Relaxed structures from a DFT study of interstitial Al in Si2ON2 (Cmc21)

They can include metastable forms and reference structures, such as a clean host or a free molecule. Learned potentials proposed many of the starting structures, and made any amorphous part.

A periodic cell (AlN64O32Si64, charge -2, atomic moments summing to 0.4 μB), relaxed in r2SCAN:
161
Lattice="-8.8846 0 9.712 8.8846 0 9.712 -8.8846 11.0019 0" pbc="T T T"
N -6.378 7.588 0.76
Si -2.866 1.908 2.429
Si -1.569 4.669 2.44
Si -6.017 7.457 2.436
Si -7.311 10.222 2.424
O -8.874 9.804 2.64
O -4.448 7.105 2.692
N -1.93 0.669 3.177
N 1.879 0.694 3.187
N -2.511 3.426 3.175
N -6.93 6.208 3.19
N -6.377 8.964 3.179
Si 1.566 0.845 4.827
Si -11.74 9.068 4.846
Si -1.566 0.813 4.855
Si -6.009 3.599 4.873
Si -2.869 3.566 4.855
Si -7.31 6.342 4.865
Si -1.574 6.32 4.861
Si -6.015 9.109 4.852
O -0.01 1.151 5.148
O -4.431 3.934 5.098
O -8.889 6.662 5.095
O -4.436 9.404 5.111
N -2.522 2.042 5.584
N -6.356 2.085 5.611
N 2.465 2.106 5.612
N -6.944 4.836 5.616
N -1.92 4.798 5.598
N -6.39 7.596 5.607
N -2.512 7.554 5.61
N -10.818 10.303 5.612
N -6.927 10.348 5.622
Si -2.852 1.907 7.271
Si 2.864 1.941 7.272
Si -6.024 1.98 7.323
Si -1.514 4.65 7.266
Si -7.304 4.669 7.314
Si 1.633 4.715 7.285
Si -11.755 7.415 7.28
Si -6.027 7.44 7.282
Si -2.875 7.397 7.286
Si -10.451 10.155 7.285
Si -7.306 10.196 7.283
Si -1.566 10.151 7.282
O -4.432 1.646 7.521
O 4.435 1.59 7.516
O -8.897 4.381 7.517
O 0.067 4.408 7.5
O -4.452 7.109 7.523
O -8.875 9.845 7.532
N -1.965 0.642 8.038
N -6.96 0.681 7.983
N 1.93 0.711 8.04
N -2.275 3.333 8.015
N 2.538 3.459 8.041
N -1.945 6.15 8.034
N -10.863 6.166 8.05
N -6.979 6.224 8.019
N -11.374 8.914 8.042
N -2.488 8.906 8.043
N -6.376 8.959 8.038
N -6.433 3.447 8.065
N 1.973 6.216 8.051
O -4.337 4.106 9.245
Si -2.851 3.586 9.633
Si -7.302 0.845 9.665
Si -1.601 0.833 9.71
Si 1.558 0.849 9.711
Si 7.315 0.805 9.712
Si -11.732 3.569 9.721
Si 2.889 3.595 9.717
Si -10.474 6.345 9.714
Si -1.572 6.304 9.712
Si -7.372 6.351 9.689
Si 1.583 6.352 9.717
Si -14.912 9.105 9.71
Si -11.765 9.08 9.712
Si -6.018 9.086 9.713
Si -2.873 9.058 9.715
Si -5.864 3.622 9.847
O -8.892 1.131 9.929
O 0.002 6.661 9.944
O -8.931 6.793 9.923
O -13.333 9.421 9.94
O -0.02 1.16 9.953
O 4.465 3.898 9.981
O -4.441 9.407 9.953
N -6.326 2.02 10.309
N -7.169 4.815 10.387
N -15.85 10.322 10.447
N -2.547 2.072 10.456
N 2.49 2.09 10.469
N 6.39 2.053 10.469
N -10.804 4.819 10.472
N -1.9 4.784 10.459
N 1.973 4.844 10.468
N -2.516 7.54 10.47
N -11.43 7.563 10.47
N -6.393 7.573 10.455
N -10.83 10.313 10.465
N -6.936 10.344 10.461
N -1.95 10.3 10.468
Si -4.773 4.386 11.823
Al -5.891 1.934 12.062
Si 2.866 1.94 12.145
Si -7.351 4.743 12.105
Si -1.56 4.654 12.143
Si 1.6 4.701 12.143
Si -11.764 7.426 12.147
Si -6.028 7.445 12.134
Si -10.438 10.164 12.136
Si -7.317 10.193 12.135
Si -1.547 10.158 12.135
Si -2.844 1.902 12.165
Si -2.874 7.42 12.154
O 4.439 1.588 12.375
O 0.032 4.399 12.367
O -8.873 9.797 12.351
O -8.897 4.347 12.462
O -4.45 7.336 12.487
O -4.313 1.444 12.594
N -1.824 0.674 12.881
N 1.922 0.709 12.892
N 2.522 3.456 12.898
N -6.339 3.579 12.912
N -10.833 6.184 12.898
N -1.949 6.169 12.896
N -7.044 6.276 12.883
N -11.379 8.931 12.897
N -2.44 8.92 12.904
N -6.398 8.97 12.884
N -2.3 3.345 12.97
Si -6.001 9.097 14.543
Si -1.532 0.814 14.564
Si 1.598 0.848 14.583
Si -2.819 3.538 14.582
Si -5.994 3.61 14.582
Si -1.573 6.315 14.567
Si -7.32 6.364 14.568
Si -11.753 9.075 14.57
O -4.401 3.837 14.845
O -4.426 9.416 14.793
O 0.028 1.148 14.865
O -8.895 6.654 14.865
N -2.462 2.036 15.348
N -1.947 4.817 15.337
N -6.876 4.879 15.338
N -6.385 7.6 15.316
N -2.499 7.559 15.322
N -10.81 10.302 15.319
N -6.925 10.325 15.302
Si -2.868 1.899 17.002
Si -1.578 4.668 17.004
Si -6.009 7.455 16.987
Si -7.307 10.184 16.97
O -4.444 7.107 17.227
O -8.878 9.822 17.22
N -6.378 8.953 17.743
N -1.961 0.649 17.759
N -2.494 3.413 17.76

A periodic cell (AlN64O32Si64, atomic moments summing to 0.5 μB), relaxed in r2SCAN:
161
Lattice="-8.8846 0 9.712 8.8846 0 9.712 -8.8846 11.0019 0" pbc="T T T"
N -6.375 7.557 0.745
Si -2.873 1.921 2.429
Si -1.568 4.673 2.431
Si -6.009 7.41 2.421
Si -10.412 10.189 2.442
Si -7.293 10.169 2.43
O -4.44 7.061 2.663
O -8.855 9.843 2.725
N -1.932 0.691 3.184
N 1.945 0.679 3.181
N -2.503 3.437 3.18
N -6.962 6.175 3.156
N -6.353 8.932 3.155
Si -6.017 3.574 4.849
Si -7.339 6.314 4.826
Si -1.546 6.335 4.847
Si -6.027 9.072 4.839
Si -1.568 0.839 4.86
Si 1.57 0.825 4.853
Si -2.873 3.588 4.854
Si -11.752 9.097 4.87
O 0.001 1.172 5.101
O -4.446 3.903 5.096
O -8.907 6.626 5.096
O -4.449 9.36 5.108
N -6.385 2.066 5.61
N -2.5 2.078 5.609
N 2.505 2.056 5.614
N -6.948 4.813 5.6
N -1.949 4.832 5.611
N -6.461 7.571 5.551
N -2.397 7.61 5.597
N -10.83 10.335 5.62
N -6.951 10.319 5.583
O -4.437 7.034 7.136
Si -6.016 7.434 7.202
Si -2.87 7.429 7.237
Si -6.015 1.905 7.277
Si -2.874 1.917 7.28
Si 2.866 1.902 7.291
Si -7.297 4.663 7.275
Si -1.585 4.673 7.283
Si 1.569 4.66 7.293
Si -11.751 7.429 7.295
Si -10.445 10.18 7.29
Si -7.293 10.151 7.266
Si -1.585 10.168 7.284
O -4.443 1.58 7.522
O 4.444 1.6 7.538
O -8.874 4.368 7.537
O -0.012 4.362 7.538
O -8.878 9.85 7.52
N -6.341 8.92 7.934
N -6.944 0.67 8.038
N -1.947 0.684 8.042
N 1.946 0.663 8.044
N -6.387 3.414 8.035
N -2.508 3.43 8.04
N 2.493 3.419 8.041
N -10.813 6.191 8.044
N -6.889 6.17 8.044
N -1.971 6.187 8.049
N 1.94 6.179 8.035
N -11.38 8.94 8.042
N -2.518 8.923 8.046
Si -7.318 0.809 9.71
Si -1.563 0.832 9.712
Si 1.548 0.822 9.721
Si 7.333 0.832 9.717
Si -6.034 3.522 9.711
Si -2.866 3.544 9.717
Si -11.75 3.579 9.719
Si 2.872 3.566 9.713
Si -10.444 6.34 9.717
Si -7.323 6.287 9.705
Si -1.555 6.312 9.71
Si 1.577 6.324 9.708
Si -14.895 9.072 9.709
Si -11.746 9.086 9.716
Si -2.846 9.134 9.727
Al -5.957 9.159 9.692
Si -4.525 6.583 9.849
O -8.874 1.195 9.943
O -0.013 1.236 9.921
O -4.451 3.736 9.983
O 4.446 3.907 9.961
O -8.862 6.695 9.975
O -0.002 6.674 9.968
O -13.323 9.404 9.958
O -4.335 9.551 10.101
N -6.397 2.031 10.475
N -2.485 2.056 10.484
N 2.501 2.062 10.467
N 6.387 2.064 10.47
N -10.81 4.824 10.466
N -6.973 4.768 10.454
N -1.948 4.81 10.463
N 1.932 4.809 10.455
N -6.231 7.435 10.485
N -11.376 7.572 10.469
N -2.548 7.552 10.492
N -15.842 10.3 10.46
N -10.807 10.32 10.47
N -7.065 10.343 10.498
N -1.816 10.3 10.465
Si -6.012 1.907 12.141
Si -2.872 1.92 12.149
Si 2.865 1.909 12.138
Si -7.31 4.649 12.144
Si -1.58 4.663 12.144
Si 1.566 4.658 12.128
Si -11.759 7.423 12.141
Si -7.356 10.194 12.146
Si -6.027 7.426 12.21
Si -2.844 7.45 12.209
Si -10.468 10.18 12.153
O -4.442 1.585 12.387
O 4.441 1.599 12.395
O -8.882 4.344 12.4
O -0.009 4.337 12.377
O -4.431 7.176 12.476
O -8.914 9.849 12.471
N -1.949 0.688 12.908
N 1.935 0.686 12.916
N -6.38 3.418 12.898
N -2.509 3.434 12.903
N 2.497 3.427 12.888
N -10.811 6.19 12.888
N -6.924 6.154 12.91
N -1.949 6.174 12.906
N -11.416 8.943 12.881
N -6.433 8.933 12.904
N -2.456 8.953 12.916
Si -1.577 0.832 14.579
Si 1.565 0.827 14.58
Si -6.012 3.561 14.575
Si -2.875 3.575 14.579
Si -7.293 6.306 14.584
Si -1.59 6.322 14.585
Si -11.756 9.084 14.56
Si -6.024 9.084 14.57
O -0.006 1.155 14.836
O -4.445 3.905 14.819
O -8.858 6.627 14.812
O -4.447 9.415 14.792
N -2.502 2.072 15.334
N -6.935 4.799 15.335
N -1.957 4.817 15.339
N -6.368 7.56 15.32
N -2.507 7.577 15.329
N -10.848 10.33 15.328
N -6.951 10.314 15.331
Si -2.87 1.918 17.007
Si -1.567 4.673 17.008
Si -6.009 7.417 16.998
Si -7.322 10.163 17
O -8.896 9.835 17.244
O -4.437 7.094 17.255
N -6.384 8.926 17.748
N -1.945 0.674 17.762
N -2.488 3.429 17.76

A periodic cell (AlN64O32Si64, charge +2, atomic moments summing to 0.5 μB), relaxed in r2SCAN:
161
Lattice="-8.8846 0 9.712 8.8846 0 9.712 -8.8846 11.0019 0" pbc="T T T"
N -6.38 7.558 0.753
Al 0 1.657 2.442
Si -2.907 1.96 2.407
Si -1.583 4.713 2.431
Si -6.005 7.4 2.422
Si -7.293 10.101 2.394
O -8.885 9.845 2.616
O -4.44 7.094 2.674
N -1.765 0.745 3.101
N 1.765 0.745 3.101
N -2.497 3.438 3.177
N -6.946 6.178 3.177
N -6.366 8.931 3.185
Si -1.586 0.829 4.888
Si 1.587 0.829 4.889
Si -6.022 3.577 4.851
Si -2.88 3.592 4.859
Si -7.316 6.323 4.851
Si -1.571 6.332 4.862
Si -11.769 9.061 4.865
Si -6.001 9.062 4.865
O 0 1.202 5.031
O -4.448 3.903 5.097
O -8.884 6.66 5.098
O -4.441 9.415 5.11
N -6.391 2.067 5.608
N -2.527 2.058 5.596
N 2.528 2.058 5.596
N -6.949 4.814 5.606
N -1.938 4.811 5.609
N -6.383 7.562 5.608
N -2.504 7.567 5.611
N -10.822 10.318 5.585
N -6.947 10.318 5.585
Si -6.034 1.925 7.278
Si -2.897 1.913 7.288
Si 2.897 1.913 7.288
Si -7.319 4.676 7.278
Si -1.571 4.665 7.287
Si 1.57 4.665 7.287
Si -11.756 7.415 7.283
Si -6.014 7.416 7.283
Si -2.874 7.412 7.28
Si -10.46 10.167 7.278
Si -7.309 10.167 7.278
Si -1.564 10.154 7.276
O -4.467 1.573 7.535
O 4.467 1.574 7.535
O -8.885 4.339 7.535
O 0 4.328 7.533
O -4.444 7.09 7.534
O -8.885 9.855 7.496
N -6.998 0.69 8.042
N -1.949 0.677 8.022
N 1.949 0.677 8.022
N -6.391 3.433 8.035
N -2.517 3.425 8.029
N 2.516 3.425 8.029
N -10.824 6.181 8.036
N -6.945 6.181 8.037
N -1.939 6.178 8.036
N 1.939 6.178 8.036
N -11.38 8.93 8.03
N -6.389 8.931 8.03
N -2.51 8.931 8.032
Si -7.265 0.792 9.711
Si -1.57 0.829 9.701
Si 1.571 0.829 9.701
Si 7.265 0.792 9.711
Si -11.749 3.6 9.697
Si -6.021 3.601 9.697
Si -2.875 3.571 9.709
Si 2.875 3.571 9.709
Si -10.453 6.336 9.707
Si -7.317 6.337 9.707
Si -1.569 6.318 9.709
Si 1.569 6.317 9.709
Si -14.866 9.045 9.694
Si -2.904 9.045 9.694
Si -11.738 9.077 9.708
Si -6.031 9.077 9.709
O 0 1.171 9.932
O -4.451 3.886 9.968
O 4.451 3.886 9.968
O 0 6.648 9.966
O -8.885 6.663 9.957
O -13.311 9.402 9.955
O -4.458 9.402 9.955
O -8.885 1.08 10.241
N -6.411 2.077 10.465
N -2.516 2.055 10.461
N 2.516 2.055 10.462
N 6.411 2.077 10.465
N -10.815 4.82 10.467
N -6.954 4.82 10.467
N -1.946 4.807 10.462
N 1.946 4.807 10.462
N -11.382 7.568 10.465
N -6.387 7.568 10.466
N -2.505 7.558 10.465
N -15.79 10.298 10.456
N -10.812 10.319 10.455
N -6.957 10.319 10.456
N -1.98 10.298 10.456
Si -2.867 1.908 12.138
Si 2.867 1.908 12.139
Si -5.978 1.96 12.119
Si -7.302 4.713 12.143
Si -1.571 4.662 12.135
Si 1.571 4.662 12.135
Si -11.757 7.436 12.139
Si -6.013 7.436 12.139
Si -2.879 7.4 12.134
Si -1.592 10.101 12.106
Si -10.453 10.168 12.132
Si -7.317 10.169 12.133
O -4.454 1.542 12.403
O 4.454 1.541 12.404
O 0 4.333 12.384
O -8.885 4.435 12.429
O -4.445 7.094 12.386
O -8.885 9.841 12.387
N -1.941 0.676 12.89
N 1.94 0.676 12.89
N -6.388 3.438 12.889
N -2.515 3.424 12.885
N 2.515 3.425 12.885
N -10.842 6.198 12.904
N -6.927 6.198 12.904
N -1.939 6.178 12.889
N -11.392 8.942 12.894
N -6.378 8.943 12.894
N -2.519 8.931 12.897
Si -1.568 0.826 14.563
Si 1.568 0.826 14.563
Si -6.005 3.592 14.571
Si -2.862 3.577 14.563
Si -7.313 6.332 14.575
Si -1.569 6.323 14.563
Si -11.752 9.078 14.57
Si -6.017 9.078 14.57
O 0 1.152 14.813
O -4.437 3.903 14.808
O -8.885 6.655 14.817
O -4.443 9.415 14.822
N -2.493 2.067 15.32
N -6.947 4.811 15.322
N -1.936 4.814 15.318
N -6.381 7.567 15.323
N -2.502 7.561 15.32
N -10.824 10.32 15.324
N -6.945 10.32 15.324
Si -2.851 1.925 16.99
Si -1.566 4.676 16.99
Si -6.011 7.413 16.992
Si -7.321 10.154 16.989
O -4.441 7.09 17.246
O -8.885 9.821 17.259
N -2.493 3.432 17.746
N -6.374 8.931 17.744
N -1.887 0.69 17.753

A periodic cell (AlN32O16Si32, charge +3), relaxed in r2SCAN:
81
Lattice="8.8846 -5.5009 0 -8.8846 -5.5009 0 0 -5.5009 -9.712" pbc="T T T"
Si -7.242 -10.103 -9.701
Si -1.635 -10.109 -9.701
O -4.436 -12.971 -9.468
O 4.449 -12.282 -9.491
O 0.066 -15.278 -9.407
O -0.059 -9.779 -9.407
Al 4.445 -9.447 -9.434
N -2.537 -14.509 -9.035
N 2.546 -9.001 -9.036
N 2.603 -14.387 -8.948
N 1.903 -11.673 -8.943
N 6.998 -11.68 -8.943
N -6.878 -11.63 -8.927
N -1.993 -11.636 -8.927
N -2.596 -8.892 -8.949
O 4.445 -9.498 -7.492
Si 1.536 -11.843 -7.258
Si 2.792 -9.087 -7.262
Si 6.1 -9.092 -7.263
Si -2.886 -9.046 -7.25
Si -1.525 -6.346 -7.257
Si -1.602 -11.794 -7.247
Si -5.99 -9.041 -7.25
Si 1.614 -6.288 -7.248
O -0.038 -12.157 -7.036
O -4.438 -9.369 -6.953
O 0.051 -6.654 -7.034
N -2.546 -13.075 -6.545
N 2.488 -13.046 -6.496
N -6.915 -10.29 -6.508
N -1.963 -10.296 -6.508
N 1.918 -10.313 -6.512
N 6.972 -10.319 -6.512
N -2.474 -7.552 -6.495
N 2.558 -7.569 -6.545
Si -1.605 -10.153 -4.831
Si 1.529 -10.148 -4.825
Si -5.996 -7.384 -4.827
Si -2.876 -7.389 -4.826
Si 2.882 -7.418 -4.838
Si 6.015 -7.423 -4.838
Si -1.52 -4.652 -4.826
Si 1.614 -4.647 -4.831
O -0.038 -9.793 -4.582
O 4.449 -7.096 -4.596
O -4.435 -7.004 -4.59
O 0.046 -4.292 -4.583
N -1.935 -11.684 -4.106
N 1.909 -11.669 -4.095
N -6.278 -8.936 -4.056
N -2.6 -8.942 -4.057
N 2.496 -8.925 -4.099
N 6.396 -8.931 -4.099
N -1.895 -6.174 -4.094
N 1.949 -6.177 -4.105
Si -2.832 -9.069 -2.377
Si 2.885 -9.067 -2.427
Si -7.341 -6.287 -2.43
Si -1.533 -6.291 -2.429
Si 1.58 -6.344 -2.44
Si 7.316 -6.35 -2.44
Si -2.878 -3.57 -2.427
Si 2.842 -3.563 -2.377
O 4.446 -9.419 -2.173
O -0.005 -12.155 -2.137
O 0.018 -6.65 -2.134
N -1.913 -10.326 -1.662
N 1.946 -10.295 -1.66
N 6.365 -7.554 -1.668
N -6.393 -7.531 -1.677
N -2.476 -7.538 -1.676
N 2.532 -7.549 -1.668
N -1.941 -4.799 -1.66
N 1.922 -4.819 -1.662
O 4.447 -3.91 -1.709
Si -2.779 -7.369 -0.025
Si 2.892 -7.365 -0.001
Si 1.449 -4.718 -0.02
Si 7.444 -4.722 -0.02
Si -2.88 -1.868 0
Si 2.792 -1.862 -0.025

A periodic cell (AlN64O32Si64, charge +3), relaxed in r2SCAN:
161
Lattice="-8.8846 0 9.712 8.8846 0 9.712 -8.8846 11.0019 0" pbc="T T T"
N -6.395 7.578 0.756
Si -2.785 1.913 2.445
Si -6.01 7.433 2.427
Si -7.29 10.182 2.435
Si -1.568 4.7 2.45
O -4.443 7.076 2.653
O -8.866 9.858 2.687
N -1.929 0.677 3.192
N 1.957 0.691 3.191
N -2.531 3.427 3.155
N -6.936 6.191 3.191
N -6.369 8.938 3.184
Si -1.534 0.833 4.885
Si 1.604 0.826 4.862
Si -6.019 3.582 4.868
Si -2.866 3.581 4.868
Si -7.312 6.342 4.866
Si -1.572 6.342 4.866
Si -11.756 9.087 4.864
Si -6.004 9.078 4.856
O 0.035 1.19 5.115
O -4.442 3.891 5.071
O -8.882 6.666 5.111
O -4.442 9.423 5.124
N 2.594 2.046 5.642
N -6.392 2.069 5.601
N -2.493 2.068 5.601
N -6.944 4.82 5.604
N -1.94 4.82 5.604
N -6.376 7.573 5.614
N -2.509 7.572 5.614
N -10.806 10.323 5.61
N -6.945 10.314 5.608
Si -6.011 1.924 7.283
Si -2.874 1.924 7.283
Si 2.825 1.928 7.319
Si -10.413 4.713 7.257
Si -7.295 4.675 7.289
Si -1.59 4.674 7.288
Si 1.529 4.714 7.257
Si -11.762 7.428 7.284
Si -6.008 7.421 7.285
Si -2.877 7.421 7.285
Si -7.328 10.14 7.264
Si -1.557 10.139 7.263
Si -10.464 10.173 7.292
O -4.443 1.582 7.506
O -8.868 4.342 7.541
O -0.016 4.341 7.541
O -4.443 7.103 7.549
O -8.891 9.844 7.553
N -6.946 0.69 8.039
N -1.94 0.689 8.039
N 1.92 0.666 8.035
O 4.442 1.604 7.995
N -6.371 3.435 8.037
N -2.513 3.434 8.037
N 2.479 3.462 8.019
N -10.809 6.195 8.041
N -6.936 6.188 8.04
N -1.949 6.186 8.04
N 1.923 6.196 8.041
N -11.397 8.938 8.04
N -6.375 8.94 8.04
N -2.509 8.938 8.04
Si -7.266 0.843 9.719
Si -1.62 0.842 9.719
Si 1.463 0.763 9.677
Si 7.421 0.761 9.677
Si -11.657 3.645 9.669
Si -6.003 3.593 9.713
Si -2.882 3.592 9.713
Si 2.772 3.647 9.669
Si -7.28 6.336 9.717
Si -1.605 6.335 9.717
Si -10.421 6.379 9.705
Si 1.536 6.38 9.705
Si -14.895 9.089 9.714
Si -11.76 9.089 9.714
Si -6.007 9.093 9.706
Si -2.878 9.093 9.706
O 4.442 3.566 9.936
O -4.442 9.635 9.932
O -8.849 1.213 9.988
O -0.037 1.213 9.988
Al 4.442 1.595 9.976
O -4.442 3.947 9.96
O -8.854 6.672 9.979
O -0.031 6.672 9.979
O -13.327 9.405 9.976
N 2.561 1.996 10.373
N 6.323 1.995 10.373
N -6.356 2.082 10.474
N -2.53 2.081 10.474
N -10.833 4.848 10.478
N -6.941 4.823 10.473
N -1.944 4.822 10.472
N 1.948 4.848 10.478
N -11.375 7.578 10.468
N -6.32 7.58 10.461
N -2.566 7.58 10.461
N -15.826 10.329 10.469
N -10.829 10.329 10.469
N -6.969 10.318 10.47
N -1.915 10.316 10.47
O 4.442 1.524 11.926
Si -6.004 1.936 12.15
Si -7.315 4.675 12.144
Si -1.57 4.674 12.144
Si -11.76 7.432 12.139
Si -10.48 10.182 12.147
Si -2.881 1.935 12.15
Si 2.785 1.914 12.156
Si 1.567 4.7 12.162
Si -6.004 7.423 12.152
Si -2.881 7.421 12.152
Si -7.338 10.147 12.154
Si -1.547 10.146 12.154
O -4.443 1.615 12.427
O -8.896 4.328 12.378
O 0.011 4.328 12.378
O -4.443 7.097 12.436
O -8.904 9.858 12.399
N -1.958 0.691 12.903
N 1.929 0.678 12.903
N -6.396 3.435 12.916
N -2.488 3.434 12.916
N 2.532 3.428 12.867
N -10.834 6.19 12.903
N -6.962 6.195 12.886
N -1.924 6.194 12.887
N -11.401 8.937 12.896
N -6.38 8.941 12.895
N -2.504 8.94 12.895
Si -1.604 0.826 14.574
Si 1.534 0.834 14.597
Si -6.001 3.596 14.577
Si -2.884 3.596 14.577
Si -7.318 6.345 14.562
Si -1.567 6.344 14.562
Si -11.766 9.077 14.568
Si -6.013 9.088 14.576
O -0.036 1.19 14.826
O -4.442 3.954 14.841
O -8.887 6.666 14.823
O -4.442 9.434 14.813
N -6.959 4.822 15.314
N -1.926 4.821 15.314
N -6.377 7.573 15.322
N -2.507 7.572 15.322
N -10.825 10.313 15.32
N -6.963 10.324 15.322
N -2.595 2.046 15.354
Si -2.825 1.927 17.031
Si -6.008 7.429 16.995
Si -7.305 10.174 17.004
O -4.443 7.073 17.257
O -8.878 9.844 17.264
N -1.92 0.665 17.747
N -2.478 3.461 17.731
N -6.372 8.939 17.752

A periodic cell (AlN64O32Si64, charge +1), relaxed in r2SCAN:
161
Lattice="-8.8846 0 9.712 8.8846 0 9.712 -8.8846 11.0019 0" pbc="T T T"
N -6.374 7.575 0.752
Si -2.871 1.92 2.427
Si -1.571 4.672 2.426
Si -6.012 7.423 2.427
Si -7.318 10.169 2.424
O -4.443 7.089 2.68
O -8.887 9.842 2.678
N -1.946 0.679 3.179
N 1.937 0.68 3.175
N -2.5 3.432 3.176
N -6.953 6.186 3.176
N -6.382 8.934 3.176
Si 1.555 0.801 4.843
Si -6.012 3.579 4.849
Si -2.873 3.578 4.849
Si -6.012 9.072 4.848
Si -1.581 0.825 4.852
Si -7.319 6.328 4.851
Si -1.566 6.326 4.852
Si -11.759 9.087 4.857
O -0.007 1.149 5.097
O -4.442 3.913 5.095
O -8.899 6.636 5.111
O -4.442 9.391 5.101
N 2.478 2.049 5.602
N -6.378 2.068 5.602
N -2.507 2.067 5.602
N -6.943 4.818 5.602
N -1.942 4.817 5.602
N -6.394 7.567 5.605
N -2.49 7.566 5.605
N -10.82 10.316 5.611
N -6.934 10.313 5.605
Si -6.012 1.924 7.277
Si -2.873 1.923 7.277
Si 2.855 1.904 7.277
Si -10.432 4.682 7.289
Si -7.297 4.676 7.276
Si -1.589 4.675 7.276
Si 1.546 4.682 7.289
Si -6.011 7.419 7.276
Si -2.873 7.419 7.276
Si -11.737 7.483 7.31
Si -10.423 10.197 7.281
Si -7.289 10.167 7.28
Si -1.596 10.166 7.28
O -4.443 1.588 7.531
O 4.443 1.636 7.487
O -8.875 4.347 7.521
O -0.01 4.345 7.519
O -4.442 7.078 7.513
O -8.857 9.865 7.52
N -6.962 0.701 8.031
N -1.924 0.7 8.031
N 1.958 0.674 8.044
N -6.374 3.439 8.03
N -2.512 3.438 8.03
N 2.493 3.431 8.027
N -10.833 6.193 8.035
N -6.945 6.187 8.032
N -1.939 6.186 8.032
N 1.947 6.194 8.035
N -6.366 8.93 8.036
N -2.518 8.929 8.036
N -11.3 8.957 8.061
Si -7.321 0.831 9.706
Si -1.563 0.831 9.706
Si 1.576 0.821 9.716
Si 7.309 0.82 9.716
Si -11.747 3.574 9.72
Si -6.011 3.583 9.704
Si -2.874 3.582 9.704
Si 2.865 3.575 9.72
Si -10.459 6.341 9.717
Si -7.314 6.334 9.704
Si -1.571 6.333 9.704
Si 1.575 6.341 9.717
Si -14.903 9.096 9.711
Si -11.75 9.096 9.711
Si -6.011 9.077 9.712
Si -2.874 9.076 9.712
O 4.443 3.907 9.926
O -13.327 9.432 9.926
O -8.892 1.159 9.958
O 0.008 1.159 9.957
O -4.442 3.909 9.965
O -8.886 6.659 9.954
O 0.002 6.658 9.954
O -4.442 9.405 9.971
N -6.385 2.069 10.451
N -2.5 2.068 10.451
N 2.504 2.066 10.462
N 6.381 2.065 10.463
N -10.827 4.821 10.461
N -6.946 4.821 10.456
N -1.939 4.821 10.456
N 1.943 4.822 10.461
N -11.395 7.575 10.464
N -6.385 7.567 10.466
N -2.5 7.567 10.466
N -15.83 10.329 10.47
N -10.823 10.329 10.47
N -6.943 10.314 10.467
N -1.942 10.313 10.467
Si -6.015 1.902 12.116
Si -2.87 1.902 12.116
Si 2.871 1.92 12.139
Si -7.318 4.679 12.123
Si -1.567 4.678 12.122
Si 1.571 4.673 12.138
Si -11.757 7.423 12.139
Si -6.012 7.424 12.137
Si -2.873 7.423 12.137
Si -10.452 10.169 12.136
Si -7.312 10.169 12.141
Si -1.573 10.169 12.141
O -4.443 1.595 12.382
O 4.442 1.597 12.382
O -8.883 4.344 12.385
O -0.002 4.344 12.384
O -4.443 7.093 12.389
O -8.883 9.842 12.39
N -1.938 0.68 12.887
N 1.946 0.68 12.89
N -6.387 3.423 12.868
N -2.497 3.422 12.868
N 2.5 3.433 12.887
N -10.816 6.186 12.888
N -6.934 6.176 12.896
N -1.951 6.176 12.895
N -11.387 8.933 12.888
N -6.386 8.928 12.898
N -2.499 8.927 12.898
Si -6.079 3.521 14.525
Si -2.803 3.522 14.526
Si -1.555 0.801 14.555
Si 1.58 0.826 14.564
Si -7.3 6.339 14.564
Si -1.584 6.339 14.564
Si -11.757 9.071 14.56
Si -6.011 9.088 14.569
O 0.006 1.149 14.809
O -4.442 3.85 14.834
O -8.87 6.632 14.825
O -4.442 9.426 14.81
N -2.477 2.048 15.315
N -6.905 4.809 15.323
N -1.973 4.808 15.321
N -6.36 7.566 15.333
N -2.527 7.564 15.332
N -10.835 10.312 15.317
N -6.949 10.317 15.323
Al -4.448 4.946 16.486
Si -2.854 1.904 16.989
Si -6.034 7.485 17.022
Si -7.347 10.198 16.993
O -8.912 9.865 17.231
O -4.443 7.413 17.391
N -2.489 3.429 17.741
N -1.958 0.673 17.756
N -6.469 8.959 17.773
